Relaxed structures: MgCu2O3

Biaxial strain was applied to MgCu2O3 in the (001) plane. Positive strain is tensile. The atoms and the rest of the lattice relaxed, so that the only stress is the imposed one.

MgCu2O3 (Pmmn), -3% biaxial strain in the (001) plane, relaxed in PBEsol (VASP):
{"group": "Pmmn", "origin": 2, "cell": {"a": 3.9, "b": 9.039, "c": 3.292}, "sites": [["Cu", "4e", 0.25, 0.5866, 0.8165], ["Mg", "2a", 0.25, 0.25, 0.6515], ["O", "2b", 0.25, 0.75, 0.4554], ["O", "4e", 0.25, 0.0937, 0.1311]]}

MgCu2O3 (Pmmn), -1.5% biaxial strain in the (001) plane, relaxed in PBEsol (VASP):
{"group": "Pmmn", "origin": 2, "cell": {"a": 3.961, "b": 9.179, "c": 3.23}, "sites": [["Cu", "4e", 0.25, 0.5864, 0.8255], ["Mg", "2a", 0.25, 0.25, 0.6372], ["O", "2b", 0.25, 0.75, 0.4684], ["O", "4e", 0.25, 0.095, 0.1248]]}

MgCu2O3 (Pmmn), +1.5% biaxial strain in the (001) plane, relaxed in PBEsol (VASP):
{"group": "Pmmn", "origin": 2, "cell": {"a": 4.081, "b": 9.458, "c": 3.137}, "sites": [["Cu", "4e", 0.25, 0.5863, 0.8449], ["Mg", "2a", 0.25, 0.25, 0.6092], ["O", "2b", 0.25, 0.75, 0.501], ["O", "4e", 0.25, 0.0968, 0.1066]]}

MgCu2O3 (Pmmn), +3% biaxial strain in the (001) plane, relaxed in PBEsol (VASP):
{"group": "Pmmn", "origin": 2, "cell": {"a": 4.142, "b": 9.598, "c": 3.101}, "sites": [["Cu", "4e", 0.25, 0.5861, 0.8544], ["Mg", "2a", 0.25, 0.25, 0.5951], ["O", "2b", 0.25, 0.75, 0.5201], ["O", "4e", 0.25, 0.0976, 0.0956]]}

MgCu2O3 (Pmmn), +3% biaxial strain in the (001) plane, other dimensions held, relaxed in PBEsol (VASP):
{"group": "Pmmn", "origin": 2, "cell": {"a": 4.142, "b": 9.598, "c": 3.18}, "sites": [["Cu", "4e", 0.25, 0.5866, 0.8601], ["Mg", "2a", 0.25, 0.25, 0.5869], ["O", "2b", 0.25, 0.75, 0.5313], ["O", "4e", 0.25, 0.0982, 0.0877]]}
